Computed properties of Ga4AlSb5 (R3m)

The starting structure is that of GaSb (F-43m), with 1/5 of the Ga replaced by Al in one ordered arrangement.

The geometry is from PBEsol (420 eV cutoff) under symmetry constraints. Single-point runs followed with the hybrid PBE0. Values from the machine-learned potential PET-MAD-S 1.6 follow a separate relaxation.

Computing times, on virtual CPUs of a shared Intel Xeon (Granite Rapids) server
Method | k-points | One run
PBEsol | 7×7×7 | 2.2 min on 2 CPUs
PBE0 | 4×4×4 | 7.6 min on 2 CPUs
PET-MAD-S 1.6 | n/a | under 1 s on 1 CPU
One run is the wall time to compute the 10-atom cell from scratch, at fixed geometry with those k-points, plus any analysis of its bands, orbitals and charges, which differs between methods.

Property | PBEsol | PBE0 | PET-MAD-S 1.6
Band gap (eV) | 0.15 | 1.48 | n/a
Formation energy (eV/atom) | −0.119 | n/a | −0.241
Volume per atom (Å³) | 28.66 | n/a | 29.03
Bulk modulus (GPa) | n/a | n/a | 49

The PBEsol gap is so narrow that the bands may be crossed or inverted.

At 0 K, PET-MAD-S 1.6 finds no imaginary vibration in a supercell of 40 atoms.

The crystal is trigonal, R3m (No. 160, hexagonal axes), with a = 4.330 Å, c = 52.961 Å. Its sites are Al 3a (0, 0, 0.7999); Ga 3a (0, 0, 0.9999), 3a (0, 0, 0.6000), 3a (0, 0, 0.2003), 3a (0, 0, 0.3997); Sb 3a (0, 0, 0.6500), 3a (0, 0, 0.2502), 3a (0, 0, 0.8503), 3a (0, 0, 0.4498), 3a (0, 0, 0.0498). Al has 4 Sb at 2.65 to 2.67 Å; Ga has 4 Sb at 2.64 to 2.65 Å.